Relaxed structures from a DFT study of Ge on Cd's site in CdS (P63mc)

They can include metastable forms and reference structures, such as a clean host or a free molecule. Learned potentials proposed many of the starting structures, and made any amorphous part.

A periodic cell (Cd23GeS24, charge +2), relaxed in r2SCAN+rVV10:
48
Lattice="8.2872 0 -6.7361 -4.1436 7.1769 -6.7361 4.1436 7.1769 6.7361" pbc="T T T"
S 4.111 4.782 -7.578
S 6.195 8.344 -7.619
S 2.043 8.384 -7.619
Cd 4.126 2.443 -6.676
Ge 8.283 2.389 -6.733
Cd 2.043 5.993 -6.729
Cd 6.153 5.969 -6.743
Cd 8.266 9.533 -6.728
Cd 4.129 9.558 -6.732
Cd 6.238 13.104 -6.746
S 8.298 2.398 -4.473
S 4.137 2.41 -4.153
S -2.065 5.968 -4.154
S 2.053 5.991 -4.185
S 6.213 5.988 -4.23
S 0.013 9.583 -4.231
S 4.152 9.576 -4.205
S 8.304 9.553 -4.185
S 6.229 13.159 -4.232
Cd 6.189 1.167 -3.41
Cd 0.019 4.747 -3.409
Cd 4.138 4.825 -3.374
Cd 8.278 4.836 -3.41
Cd -2.008 8.363 -3.408
Cd 2.084 8.385 -3.369
Cd 6.218 8.379 -3.369
Cd 8.274 11.942 -3.375
Cd 0.045 11.961 -3.374
Cd 4.161 11.963 -3.369
S 8.305 4.779 -0.884
S 4.152 4.8 -0.841
S 2.036 8.313 -0.83
S 6.268 8.375 -0.83
S 0 11.931 -0.842
S 4.102 11.998 -0.83
S 1.83 1.309 -0.741
S 0.001 4.518 -0.74
S 10.58 8.51 -0.738
Cd 4.133 9.558 -0.086
Cd 4.154 2.436 -0.009
Cd 6.239 5.981 0.005
Cd 2.119 5.957 0.062
Cd 2.022 13.108 0.06
S 6.241 6.004 2.549
S 4.153 9.572 2.478
S 2.094 5.99 2.586
Cd 2.11 8.406 3.324
Cd 6.186 8.387 3.326

A periodic cell (Cd23GeS24), relaxed in r2SCAN+rVV10:
48
Lattice="8.2872 0 -6.7361 -4.1436 7.1769 -6.7361 4.1436 7.1769 6.7361" pbc="T T T"
S 4.138 4.776 -7.589
S 2.067 8.354 -7.605
S 6.214 8.382 -7.598
Ge 8.258 2.381 -6.763
Cd 2.065 5.971 -6.757
Cd 6.199 5.995 -6.77
Cd 4.132 9.557 -6.789
Cd 6.182 13.114 -6.767
S 4.145 2.404 -4.221
S 8.305 2.391 -4.186
S -2.059 5.979 -4.221
S 2.094 5.995 -4.223
S 6.229 5.994 -4.232
S 0.023 9.575 -4.22
S 4.157 9.579 -4.245
S 8.29 9.578 -4.221
S 6.221 13.16 -4.228
Cd 2.091 1.198 -3.368
Cd 6.215 1.197 -3.404
Cd 0.027 4.809 -3.385
Cd 4.168 4.797 -3.394
Cd 8.298 4.8 -3.398
Cd -2.041 8.37 -3.396
Cd 2.102 8.387 -3.391
Cd 6.218 8.384 -3.394
Cd 4.154 11.96 -3.394
Cd 8.294 11.972 -3.391
S 0.009 4.838 -0.859
S 4.136 4.78 -0.858
S 8.248 4.769 -0.862
S 10.266 8.321 -0.862
S 2.071 8.386 -0.855
S 6.171 8.361 -0.857
S 4.151 11.938 -0.855
S 2.11 1.172 -0.838
S -0.008 11.957 -0.846
Cd 4.17 2.395 -0.019
Cd 2.09 6.005 -0.018
Cd 6.198 5.978 -0.011
Cd -0.005 9.561 -0.017
Cd 4.129 9.564 0.016
Cd 8.229 9.559 -0.021
Cd 2.08 13.123 -0.02
S 2.089 5.984 2.515
S 6.223 5.988 2.523
S 4.151 9.578 2.552
Cd 4.158 4.784 3.354
Cd 2.065 8.374 3.351

A periodic cell (Cd23GeS24, charge +1, atomic moments summing to 0.7 μB), relaxed in r2SCAN+rVV10:
48
Lattice="8.2872 0 -6.7361 -4.1436 7.1769 -6.7361 4.1436 7.1769 6.7361" pbc="T T T"
S 4.127 4.777 -7.592
S 2.051 8.37 -7.614
S 6.203 8.362 -7.612
Cd 2.059 5.98 -6.752
Cd 6.177 5.979 -6.76
Cd 4.128 9.557 -6.763
Cd 8.273 9.552 -6.751
Cd 6.209 13.113 -6.756
S 8.301 2.396 -4.32
S 4.144 2.404 -4.201
S -2.059 5.977 -4.199
S 2.077 5.993 -4.212
S 6.223 5.992 -4.233
S 0.019 9.581 -4.228
S 4.154 9.579 -4.229
S 8.298 9.568 -4.211
S 6.226 13.159 -4.231
Cd 6.203 1.183 -3.408
Cd 0.024 4.78 -3.409
Cd 4.155 4.806 -3.395
Cd 8.293 4.821 -3.406
Cd -2.025 8.369 -3.405
Cd 2.094 8.385 -3.385
Cd 6.22 8.384 -3.389
Cd 4.157 11.964 -3.384
Cd 8.291 11.959 -3.392
S 4.143 4.786 -0.859
S 8.278 4.777 -0.876
S 6.216 8.366 -0.851
S -0.007 11.947 -0.853
S 1.982 1.233 -0.807
S -0.001 4.69 -0.817
S 2.053 8.35 -0.849
S 10.418 8.409 -0.812
S 4.128 11.968 -0.847
Ge -0.014 2.385 -0.022
Cd 4.155 2.413 -0.016
Cd 2.098 5.976 0.005
Cd 6.214 5.976 -0.012
Cd 4.13 9.56 -0.036
Cd 8.25 9.584 0.003
Cd 2.05 13.118 0.006
S 2.091 5.99 2.536
S 6.232 5.996 2.527
S 4.152 9.575 2.508
Cd 4.171 4.79 3.348
Cd 2.088 8.391 3.33
Cd 6.212 8.382 3.334

A periodic cell (Cd47GeS48, charge +2), relaxed in r2SCAN+rVV10:
96
Lattice="0 0 13.4722 12.4308 7.1769 0 0 14.3539 0" pbc="T T T"
Cd 4.163 2.452 0.023
Cd 2.135 5.962 0.047
Cd 6.227 5.987 0.012
Cd 8.261 9.63 0.047
Ge 12.429 9.565 0.003
Cd 2.015 13.097 0.047
Cd 10.283 13.14 0.025
Cd 6.188 13.162 0.012
Cd 12.427 16.717 0.012
Cd 10.394 20.274 0.025
S 0.001 2.389 2.266
S 4.152 2.414 2.534
S 6.227 5.986 2.541
S 0.002 9.558 2.541
S 4.146 9.568 2.526
S 10.339 13.149 2.535
S 6.207 13.162 2.541
S 8.29 16.745 2.518
S 10.376 20.318 2.535
S 2.093 5.973 2.553
S 8.286 9.589 2.553
S 2.056 13.145 2.552
Cd 10.309 8.335 3.335
Cd 12.427 12.025 3.334
Cd 2.136 15.522 3.336
Cd 4.177 4.797 3.41
Cd 2.08 8.387 3.388
Cd 6.202 8.372 3.388
Cd 4.152 11.947 3.388
Cd 8.261 11.982 3.411
Cd 6.231 15.551 3.379
Cd 10.354 15.558 3.379
Cd 8.284 19.125 3.38
Cd 12.427 19.105 3.411
S 2.061 1.204 5.853
S 0 4.769 5.852
S 4.144 4.781 5.935
S 2.076 8.366 5.917
S 6.22 8.38 5.917
S 10.374 8.379 5.853
S 4.135 11.961 5.916
S 8.29 11.962 5.936
S 10.357 15.538 5.909
S 6.209 15.555 5.909
S 8.297 19.141 5.91
S 12.428 19.139 5.936
Cd 0.002 2.392 6.689
Cd 2.063 5.975 6.731
Cd 6.225 5.984 6.733
Cd 10.357 5.992 6.738
Cd -0.001 9.559 6.733
Cd 4.144 9.569 6.75
Cd 8.297 9.563 6.732
Cd 2.071 13.168 6.732
Cd 6.208 13.162 6.733
Cd 10.371 13.152 6.739
Cd 4.137 16.738 6.738
Cd 8.288 16.745 6.733
S 0.004 2.391 9.232
S 2.058 5.971 9.287
S 6.225 5.986 9.271
S 10.361 6.003 9.294
S 0.003 9.558 9.271
S 4.146 9.568 9.292
S 8.306 9.557 9.288
S 10.382 13.143 9.294
S 2.074 13.176 9.288
S 6.208 13.159 9.271
S 4.128 16.735 9.293
S 8.291 16.744 9.277
Cd 2.051 1.205 10.056
Cd 0.009 4.757 10.058
Cd 4.159 4.792 10.058
Cd 2.074 8.374 10.101
Cd 6.216 8.372 10.1
Cd 10.384 8.391 10.058
Cd 0.002 11.946 10.057
Cd 4.146 11.959 10.101
Cd 8.276 11.966 10.058
Cd 6.223 15.547 10.089
Cd 10.36 15.551 10.089
Cd 8.286 19.133 10.088
S 4.156 4.793 12.605
S 8.31 4.81 12.636
S 2.058 8.322 12.647
S 6.257 8.383 12.646
S 4.101 11.989 12.646
S 8.259 11.964 12.605
S 10.366 15.502 12.637
S 6.168 15.556 12.637
S 12.425 19.11 12.604
S 1.843 1.316 12.733
S -0.001 4.523 12.734
S 10.579 8.5 12.734
Cd 4.141 9.565 13.464
Cd 8.283 16.74 13.455

A periodic cell (Cd47GeS48), relaxed in r2SCAN+rVV10:
96
Lattice="0 0 13.4722 12.4308 7.1769 0 0 14.3539 0" pbc="T T T"
Cd 2.073 13.128 -0.001
S 0.01 2.395 2.543
S 2.073 5.984 2.535
S 6.217 5.982 2.528
S 10.358 5.983 2.529
S 4.143 9.571 2.535
S 8.288 9.568 2.532
S 2.072 13.158 2.536
S 6.217 13.157 2.531
S 10.362 13.154 2.529
S 4.148 16.745 2.535
S 8.291 16.745 2.534
S 12.428 16.75 2.53
Cd 0.003 4.793 3.37
Cd 4.146 4.786 3.365
Cd 8.288 4.784 3.363
Cd 2.069 8.38 3.364
Cd 6.214 8.373 3.365
Cd 10.359 8.373 3.363
Cd 4.145 11.963 3.367
Cd 8.29 11.961 3.362
Cd 2.085 15.546 3.372
Cd 6.222 15.547 3.366
Cd 10.362 15.546 3.362
Cd 12.428 19.142 3.364
S 2.073 1.198 5.91
S 0.001 4.786 5.908
S 4.143 4.782 5.9
S 8.288 4.785 5.899
S 2.068 8.378 5.899
S 6.213 8.374 5.9
S 10.361 8.377 5.904
S 0 11.966 5.899
S 4.143 11.967 5.902
S 8.29 11.964 5.897
S 6.215 15.549 5.901
S 10.361 15.548 5.897
Cd 0.001 2.393 6.742
Cd 2.072 5.984 6.725
Cd 6.215 5.98 6.724
Cd 10.359 5.985 6.726
Cd 4.142 9.573 6.725
Cd 8.288 9.571 6.724
Cd 2.071 13.161 6.734
Cd 6.219 13.156 6.729
Cd 10.361 13.158 6.731
Cd 4.144 16.745 6.734
Cd 8.289 16.745 6.724
Cd 12.428 16.752 6.727
S -0.001 2.394 9.28
S 4.143 2.394 9.27
S 2.079 5.985 9.261
S 6.218 5.982 9.26
S 10.36 5.982 9.26
S 4.142 9.575 9.26
S 8.283 9.574 9.258
S 2.069 13.162 9.27
S 6.219 13.158 9.265
S 10.361 13.155 9.266
S 8.288 16.744 9.259
S 12.43 16.751 9.263
Cd 0.01 4.799 10.1
Cd 4.148 4.786 10.094
Cd 2.071 8.38 10.091
Cd 6.213 8.375 10.087
Cd 10.348 8.373 10.095
Cd 4.143 11.966 10.091
Cd 8.29 11.961 10.094
Cd 6.217 15.549 10.092
Cd 10.36 15.55 10.088
Cd 2.077 15.55 10.111
Cd 8.289 19.138 10.087
Cd 12.428 19.142 10.094
S 4.128 4.776 12.634
S 10.271 8.324 12.623
S 2.06 8.393 12.628
S 6.179 8.363 12.626
S 4.144 11.953 12.629
S 8.284 11.953 12.633
S 12.43 12.017 12.636
S 2.106 15.521 12.646
S 6.221 15.533 12.628
S 10.347 15.556 12.626
S 8.258 19.112 12.625
S 12.421 19.14 12.634
Ge 12.406 9.559 13.438
Cd 2.08 6.009 13.47
Cd 6.203 5.973 13.463
Cd 4.128 9.572 13.47
Cd 8.236 9.562 13.467
Cd 6.211 13.149 13.466
Cd 10.339 13.172 13.463
Cd 4.165 16.741 13.47
Cd 8.278 16.732 13.469
Cd 12.417 16.747 13.464
Cd 10.327 20.296 13.463

A periodic cell (Cd47GeS48, charge +1, atomic moments summing to 0.7 μB), relaxed in r2SCAN+rVV10:
96
Lattice="0 0 13.4722 12.4308 7.1769 0 0 14.3539 0" pbc="T T T"
Cd 4.147 2.412 0.006
Cd 2.092 5.973 0.015
Cd 8.265 9.59 0.013
Cd 2.042 13.129 0.017
Cd 10.323 13.146 0.004
Cd 10.364 20.302 0.004
S 0.006 2.394 2.406
S 4.144 2.399 2.53
S 2.078 5.975 2.536
S 6.226 5.987 2.531
S 0.001 9.566 2.532
S 4.146 9.572 2.528
S 8.297 9.575 2.534
S 10.359 13.148 2.528
S 2.065 13.162 2.537
S 6.212 13.16 2.532
S 8.293 16.747 2.524
S 10.369 20.338 2.528
Cd 10.346 8.361 3.348
Cd 0.001 4.811 3.351
Cd 4.161 4.792 3.379
Cd 2.075 8.382 3.375
Cd 6.214 8.375 3.376
Cd -0.001 11.951 3.38
Cd 4.148 11.959 3.377
Cd 8.28 11.969 3.379
Cd 2.101 15.543 3.352
Cd 6.226 15.55 3.373
Cd 10.36 15.551 3.372
Cd 8.29 19.135 3.373
S 2.064 1.206 5.877
S 0.003 4.773 5.875
S 4.143 4.782 5.911
S 8.295 4.789 5.908
S 2.072 8.372 5.91
S 6.221 8.377 5.911
S 10.375 8.382 5.873
S 0 11.969 5.913
S 4.141 11.968 5.912
S 8.295 11.962 5.912
S 10.362 15.544 5.906
S 6.213 15.552 5.907
Cd 0.004 2.394 6.719
Cd 4.141 2.39 6.738
Cd 2.069 5.98 6.731
Cd 6.22 5.982 6.732
Cd 10.361 5.992 6.736
Cd -0.001 9.571 6.734
Cd 4.145 9.572 6.737
Cd 8.297 9.568 6.732
Cd 2.072 13.168 6.736
Cd 6.218 13.159 6.735
Cd 10.368 13.154 6.737
Cd 8.29 16.746 6.731
S 0.004 2.395 9.264
S 4.132 2.387 9.288
S 2.067 5.977 9.281
S 6.226 5.986 9.269
S 10.363 6.001 9.285
S 0.002 9.567 9.272
S 4.145 9.574 9.276
S 8.302 9.564 9.281
S 10.376 13.147 9.287
S 2.071 13.174 9.285
S 6.214 13.16 9.272
S 8.291 16.745 9.269
Cd 2.064 1.202 10.086
Cd 0.012 4.778 10.084
Cd 4.156 4.79 10.08
Cd 2.074 8.378 10.095
Cd 6.217 8.377 10.091
Cd 10.371 8.386 10.084
Cd 0 11.958 10.081
Cd 4.144 11.964 10.095
Cd 8.285 11.965 10.08
Cd 10.361 15.549 10.088
Cd 6.22 15.55 10.09
Cd 8.291 19.137 10.086
S 4.132 4.779 12.62
S 8.292 4.796 12.631
S 2.056 8.347 12.637
S 6.231 8.373 12.635
S 4.114 11.978 12.637
S 8.279 11.955 12.621
S 6.184 15.547 12.633
S 10.359 15.518 12.631
S 12.423 19.134 12.621
S 1.973 1.243 12.682
S 10.438 8.418 12.679
S 12.427 11.853 12.68
Cd 6.211 5.978 13.47
Cd 4.135 9.567 13.462
Ge 12.424 9.563 13.461
Cd 6.201 13.155 13.47
Cd 8.28 16.738 13.459
Cd 12.422 16.734 13.47

A periodic cell (Cd23GeS24, charge +2), relaxed in HSE06:
48
Lattice="8.2872 0 -6.7361 -4.1436 7.1769 -6.7361 4.1436 7.1769 6.7361" pbc="T T T"
S 4.109 4.784 -7.579
S 6.198 8.346 -7.617
S 2.044 8.383 -7.616
Cd 4.111 2.45 -6.674
Cd 2.043 5.991 -6.728
Cd 6.142 5.973 -6.738
Cd 8.271 9.534 -6.728
Cd 4.131 9.56 -6.728
Cd 6.242 13.091 -6.74
S 8.295 2.398 -4.478
S 4.133 2.409 -4.154
S -2.065 5.964 -4.154
S 2.055 5.989 -4.186
S 6.21 5.989 -4.227
S 0.016 9.583 -4.227
S 4.15 9.575 -4.201
S 8.303 9.554 -4.186
S 6.226 13.153 -4.228
Cd 6.176 1.16 -3.407
Cd 0.021 4.744 -3.423
Cd 4.138 4.824 -3.374
Cd 8.278 4.849 -3.408
Cd -2 8.357 -3.406
Cd 2.084 8.382 -3.368
Cd 6.219 8.38 -3.368
Cd 8.273 11.94 -3.374
Cd 0.044 11.961 -3.374
Cd 4.156 11.962 -3.368
S 8.303 4.781 -0.882
S 4.156 4.802 -0.842
S 2.041 8.317 -0.83
S 6.263 8.375 -0.831
S 0.002 11.929 -0.843
S 4.105 11.995 -0.831
S 1.835 1.308 -0.741
S 0.003 4.521 -0.74
S 10.576 8.509 -0.738
Cd 4.135 9.559 -0.083
Ge -0.004 2.388 -0.005
Cd 4.165 2.445 -0.004
Cd 6.239 5.984 0.007
Cd 2.133 5.966 0.064
Cd 2.024 13.093 0.062
S 6.238 6.003 2.549
S 4.151 9.571 2.475
S 2.096 5.993 2.584
Cd 2.11 8.409 3.313
Cd 6.181 8.387 3.312

A periodic cell (Cd23GeS24, charge +1, net moment 1 μB), relaxed in HSE06:
48
Lattice="8.2872 0 -6.7361 -4.1436 7.1769 -6.7361 4.1436 7.1769 6.7361" pbc="T T T"
S 4.13 4.778 -7.59
S 2.053 8.373 -7.614
S 6.204 8.359 -7.612
Cd 2.059 5.982 -6.753
Cd 6.182 5.976 -6.76
Cd 4.131 9.56 -6.761
Cd 8.274 9.552 -6.751
Cd 6.214 13.12 -6.757
Cd 4.117 2.408 -6.733
S 8.299 2.396 -4.341
S 4.144 2.402 -4.201
S -2.06 5.979 -4.199
S 2.074 5.99 -4.212
S 6.222 5.988 -4.235
S 0.013 9.579 -4.229
S 4.152 9.577 -4.227
S 8.299 9.566 -4.21
S 6.226 13.161 -4.231
Cd 6.205 1.185 -3.41
Cd 0.02 4.777 -3.407
Cd 4.152 4.804 -3.393
Cd 8.29 4.816 -3.408
Cd -2.031 8.37 -3.406
Cd 2.089 8.383 -3.386
Cd 6.22 8.381 -3.389
Cd 4.156 11.964 -3.385
Cd 8.289 11.958 -3.391
S 4.141 4.785 -0.855
S 8.284 4.779 -0.877
S -0.005 11.95 -0.851
S 1.967 1.244 -0.802
S 0 4.672 -0.81
S 2.053 8.348 -0.848
S 6.224 8.369 -0.849
S 10.437 8.419 -0.808
S 4.125 11.972 -0.847
Ge -0.012 2.386 -0.023
Cd 4.152 2.411 -0.018
Cd 2.095 5.973 0.006
Cd 6.216 5.977 -0.013
Cd 4.132 9.562 -0.042
Cd 2.049 13.126 0.007
S 2.087 5.988 2.537
S 6.231 5.996 2.528
S 4.151 9.574 2.507
Cd 4.169 4.789 3.349
Cd 2.089 8.39 3.33
Cd 6.209 8.383 3.335

A periodic cell (Cd23GeS24), relaxed in HSE06:
48
Lattice="8.2872 0 -6.7361 -4.1436 7.1769 -6.7361 4.1436 7.1769 6.7361" pbc="T T T"
S 4.138 4.776 -7.589
S 2.067 8.354 -7.605
S 6.214 8.382 -7.598
Ge 8.258 2.381 -6.763
Cd 2.065 5.971 -6.757
Cd 6.199 5.995 -6.77
Cd 4.132 9.557 -6.789
Cd 6.182 13.114 -6.767
S 4.145 2.404 -4.221
S 8.305 2.391 -4.186
S -2.059 5.979 -4.221
S 2.094 5.995 -4.223
S 6.229 5.994 -4.232
S 0.023 9.575 -4.22
S 4.157 9.579 -4.245
S 8.29 9.578 -4.221
S 6.221 13.16 -4.228
Cd 2.091 1.198 -3.368
Cd 6.215 1.197 -3.404
Cd 0.027 4.809 -3.385
Cd 4.168 4.797 -3.394
Cd 8.298 4.8 -3.398
Cd -2.041 8.37 -3.396
Cd 2.102 8.387 -3.391
Cd 6.218 8.384 -3.394
Cd 4.154 11.96 -3.394
Cd 8.294 11.972 -3.391
S 0.009 4.838 -0.859
S 4.136 4.78 -0.858
S 8.248 4.769 -0.862
S 10.266 8.321 -0.862
S 2.071 8.386 -0.855
S 6.171 8.361 -0.857
S 4.151 11.938 -0.855
S 2.11 1.172 -0.838
S -0.008 11.957 -0.846
Cd 4.17 2.395 -0.019
Cd 2.09 6.005 -0.018
Cd 6.198 5.978 -0.011
Cd -0.005 9.561 -0.017
Cd 4.129 9.564 0.016
Cd 8.229 9.559 -0.021
Cd 2.08 13.123 -0.02
S 2.089 5.984 2.515
S 6.223 5.988 2.523
S 4.151 9.578 2.552
Cd 4.158 4.784 3.354
Cd 2.065 8.374 3.351

A periodic cell (Cd23GeS24, charge +2), relaxed in DD-RSH-CAM:
48
Lattice="8.2872 0 -6.7361 -4.1436 7.1769 -6.7361 4.1436 7.1769 6.7361" pbc="T T T"
S 4.11 4.783 -7.578
S 6.197 8.345 -7.618
S 2.044 8.384 -7.618
Cd 4.116 2.449 -6.674
Cd 2.043 5.992 -6.728
Cd 6.146 5.971 -6.741
Cd 8.27 9.534 -6.728
Cd 4.131 9.56 -6.728
Cd 6.242 13.096 -6.743
S 8.295 2.397 -4.49
S 4.133 2.409 -4.153
S -2.064 5.965 -4.153
S 2.054 5.989 -4.185
S 6.211 5.989 -4.228
S 0.014 9.583 -4.229
S 4.15 9.574 -4.2
S 8.304 9.553 -4.185
S 6.227 13.155 -4.23
Cd 6.18 1.162 -3.41
Cd 0.02 4.743 -3.419
Cd 4.138 4.824 -3.374
Cd 8.278 4.844 -3.411
Cd -2.004 8.36 -3.409
Cd 2.082 8.382 -3.367
Cd 6.219 8.379 -3.367
Cd 8.273 11.94 -3.375
Cd 0.044 11.961 -3.375
Cd 4.156 11.963 -3.368
S 8.304 4.781 -0.883
S 4.155 4.802 -0.841
S 2.04 8.315 -0.829
S 6.265 8.375 -0.829
S 0.002 11.93 -0.842
S 4.104 11.998 -0.829
S 1.826 1.313 -0.737
S 0.003 4.51 -0.736
S 10.585 8.515 -0.734
Cd 4.135 9.56 -0.084
Ge -0.004 2.388 -0.005
Cd 4.161 2.443 -0.007
Cd 6.239 5.983 0.007
Cd 2.129 5.962 0.064
Cd 2.023 13.099 0.062
S 4.151 9.571 2.475
S 2.095 5.993 2.586
S 6.239 6.004 2.55
Cd 2.112 8.409 3.317
Cd 6.181 8.388 3.317

A periodic cell (Cd23GeS24, charge +1, net moment 1 μB), relaxed in DD-RSH-CAM:
48
Lattice="8.2872 0 -6.7361 -4.1436 7.1769 -6.7361 4.1436 7.1769 6.7361" pbc="T T T"
S 4.131 4.778 -7.59
S 2.052 8.374 -7.615
S 6.204 8.358 -7.613
Cd 2.06 5.982 -6.753
Cd 6.185 5.974 -6.762
Cd 4.131 9.56 -6.761
Cd 8.273 9.553 -6.751
Cd 6.214 13.124 -6.758
Cd 4.12 2.407 -6.733
S 8.299 2.396 -4.355
S 4.144 2.401 -4.201
S -2.06 5.979 -4.198
S 2.073 5.989 -4.211
S 6.223 5.987 -4.236
S 0.012 9.579 -4.23
S 4.152 9.577 -4.227
S 8.3 9.566 -4.21
S 6.227 13.162 -4.232
Cd 6.208 1.186 -3.412
Cd 0.02 4.776 -3.404
Cd 4.152 4.804 -3.393
Cd 8.29 4.813 -3.41
Cd -2.034 8.372 -3.408
Cd 2.088 8.383 -3.386
Cd 6.22 8.38 -3.389
Cd 4.156 11.964 -3.385
Cd 8.289 11.958 -3.391
S 4.14 4.784 -0.855
S 8.285 4.779 -0.878
S -0.005 11.951 -0.851
S 1.955 1.251 -0.797
S 0 4.659 -0.806
S 2.053 8.346 -0.847
S 6.225 8.368 -0.848
S 10.448 8.425 -0.804
S 4.124 11.973 -0.845
Ge -0.013 2.386 -0.023
Cd 4.149 2.41 -0.02
Cd 2.092 5.971 0.006
Cd 6.216 5.976 -0.013
Cd 4.132 9.562 -0.042
Cd 2.049 13.13 0.007
S 2.086 5.988 2.537
S 6.231 5.997 2.529
S 4.151 9.574 2.508
Cd 4.168 4.788 3.349
Cd 2.089 8.389 3.333
Cd 6.209 8.383 3.338

A periodic cell (Cd23GeS24), relaxed in DD-RSH-CAM:
48
Lattice="8.2872 0 -6.7361 -4.1436 7.1769 -6.7361 4.1436 7.1769 6.7361" pbc="T T T"
S 4.138 4.776 -7.589
S 2.067 8.354 -7.605
S 6.214 8.382 -7.598
Ge 8.258 2.381 -6.763
Cd 2.065 5.971 -6.757
Cd 6.199 5.995 -6.77
Cd 4.132 9.557 -6.789
Cd 6.182 13.114 -6.767
S 4.145 2.404 -4.221
S 8.305 2.391 -4.186
S -2.059 5.979 -4.221
S 2.094 5.995 -4.223
S 6.229 5.994 -4.232
S 0.023 9.575 -4.22
S 4.157 9.579 -4.245
S 8.29 9.578 -4.221
S 6.221 13.16 -4.228
Cd 2.091 1.198 -3.368
Cd 6.215 1.197 -3.404
Cd 0.027 4.809 -3.385
Cd 4.168 4.797 -3.394
Cd 8.298 4.8 -3.398
Cd -2.041 8.37 -3.396
Cd 2.102 8.387 -3.391
Cd 6.218 8.384 -3.394
Cd 4.154 11.96 -3.394
Cd 8.294 11.972 -3.391
S 0.009 4.838 -0.859
S 4.136 4.78 -0.858
S 8.248 4.769 -0.862
S 10.266 8.321 -0.862
S 2.071 8.386 -0.855
S 6.171 8.361 -0.857
S 4.151 11.938 -0.855
S 2.11 1.172 -0.838
S -0.008 11.957 -0.846
Cd 4.17 2.395 -0.019
Cd 2.09 6.005 -0.018
Cd 6.198 5.978 -0.011
Cd -0.005 9.561 -0.017
Cd 4.129 9.564 0.016
Cd 8.229 9.559 -0.021
Cd 2.08 13.123 -0.02
S 2.089 5.984 2.515
S 6.223 5.988 2.523
S 4.151 9.578 2.552
Cd 4.158 4.784 3.354
Cd 2.065 8.374 3.351
